Relaxed structures: Mo

The amount of Re in Mo was varied, by putting it in place of one Mo atom in cells of 32, 16 and 8 atoms. In each cell the atoms and the lattice relaxed.

Re substituting for Mo in Mo (Im-3m), 3.12% Re, relaxed in PBE (VASP):
{"group": "Fm-3m", "cell": {"a": 12.641}, "sites": [["Mo", "4b", 0, 0, 0.5], ["Mo", "8c", 0.25, 0.25, 0.25], ["Mo", "24d", 0, 0.25, 0.25], ["Mo", "24e", 0, 0, 0.2494], ["Mo", "32f", 0.1249, 0.1249, 0.1249], ["Mo", "32f", 0.1252, 0.1252, 0.3748], ["Re", "4a", 0, 0, 0]]}

Re substituting for Mo in Mo (Im-3m), 6.25% Re, relaxed in PBE (VASP):
{"group": "Pm-3m", "cell": {"a": 6.316}, "sites": [["Mo", "1b", 0.5, 0.5, 0.5], ["Mo", "3c", 0, 0.5, 0.5], ["Mo", "3d", 0, 0, 0.5], ["Mo", "8g", 0.2501, 0.2501, 0.2501], ["Re", "1a", 0, 0, 0]]}

Re substituting for Mo in Mo (Im-3m), 12.5% Re, relaxed in PBE (VASP):
{"group": "Im-3m", "cell": {"a": 6.311}, "sites": [["Mo", "6b", 0, 0, 0.5], ["Mo", "8c", 0.25, 0.25, 0.25], ["Re", "2a", 0, 0, 0]]}
